Computed properties of MgPb2SnSe2S2 (Cm)

This crystal was built from MgPb2SnSe4 (C2/m; itself made from PbSe by substitution) by making a 1 + 1 superlattice of Se and S (100) planes ({0001} on the underlying hexagonal axes).

HSE06: hybrid DFT (VASP), gave the structure
r2SCAN: meta-GGA DFT (VASP), relaxed for itself
MACE-MPA-0: machine-learned potential, relaxed for itself

Computing times, on virtual CPUs of a shared AMD EPYC server
Method | k-points | One run
HSE06 (VASP) | 3×2×3 | not given
r2SCAN (VASP) | 6×4×6 | not given
GLLB-SC (GPAW) | 6×4×6 | 7 min on 2 CPUs
SCAN+rVV10 (VASP) | 6×4×6 | not given
HSE12 (VASP) | 3×2×3 | not given
MACE-MPA-0 | n/a | under 1 s on 1 CPU
One run is the wall time to compute the 8-atom cell from scratch, at fixed geometry with those k-points, plus any analysis of its bands, orbitals and charges, which differs between methods. Semilocal runs correct the energies, forces and stresses of HSE06 (VASP) for a coarse k-mesh, and a single run's time leaves them out.

Spin-orbit coupling is left out of the properties listed below, though the crystal holds Pb. The formation energy's elemental references include the S8 molecule. The HSE06 k-mesh is coarse, which can put its gap about 0.1 eV off.

The crystal is monoclinic (Cm). Its primitive cell in POSCAR format:
MgPb2SnSe2S2
1.0
4.1221 0 0
0 7.2288 0.018
2.061 1.2362 6.7812
Mg S Se Sn Pb
1 2 2 1 2
Direct
0.991 0.9969 0.018
0.8856 0.6525 0.2289
0.3894 0.1051 0.2213
0.1156 0.3498 0.7688
0.6111 0.8853 0.7777
0.4979 0.5061 0.0042
0.2579 0.7594 0.4843
0.7516 0.2447 0.4969

At 0 K, MACE-MPA-0 finds no imaginary vibration in a supercell of 16 atoms.

Property | HSE06 | r2SCAN | MACE-MPA-0
Band gap (eV) | 0.81 | 0.62 | n/a
Formation energy (eV/atom) | −0.712 | −0.791 | −0.676
Volume per atom (Å³) | 25.25 | 25.34 | 25.84
Bulk modulus (GPa) | n/a | n/a | 46
Harmonic-mean electron mass (m_e) | n/a | 0.252 | n/a
Harmonic-mean hole mass (m_e) | n/a | 0.23 | n/a

In HSE06 the gap is indirect. PBEsol in the program VASP disagrees on the band gap, giving 0.25 eV. LDA in the program GPAW disagrees on the band gap, giving 0.30 eV.